Relaxed structures: ZrNi

The outermost plane of Zr on both faces of a (010) film of ZrNi was replaced by Ti or Hf. The film has 8 atoms in its cell. They relaxed, at the in-plane lattice that an earlier step gave it.

A (010) film of ZrNi, about 10 Å thick, relaxed in PBE (Quantum ESPRESSO):
8
Lattice="4.0748 0 0 0 3.2975 0 0 0 20.7779" pbc="T T F"
Zr 3.056 0 6.58
Ni 1.019 1.649 7.085
Ni 3.056 1.649 8.703
Zr 1.019 0 9.281
Zr 3.056 1.649 11.497
Ni 1.019 0 12.075
Ni 3.056 0 13.693
Zr 1.019 1.649 14.198

A (010) film of ZrNi, about 10 Å thick, with Ti for the outermost Zr, relaxed in PBE (Quantum ESPRESSO):
8
Lattice="4.0748 0 0 0 3.2975 0 0 0 20.6303" pbc="T T F"
Ti 3.056 0 6.741
Ni 1.019 1.649 7.081
Ni 3.056 1.649 8.598
Zr 1.019 0 9.221
Zr 3.056 1.649 11.409
Ni 1.019 0 12.033
Ni 3.056 0 13.55
Ti 1.019 1.649 13.889

A (010) film of ZrNi, about 10 Å thick, with Hf for the outermost Zr, relaxed in PBE (Quantum ESPRESSO):
8
Lattice="4.0748 0 0 0 3.2975 0 0 0 20.6303" pbc="T T F"
Hf 3.056 0 6.549
Ni 1.019 1.649 7.002
Ni 3.056 1.649 8.63
Zr 1.019 0 9.204
Zr 3.056 1.649 11.426
Ni 1.019 0 12
Ni 3.056 0 13.628
Hf 1.019 1.649 14.081
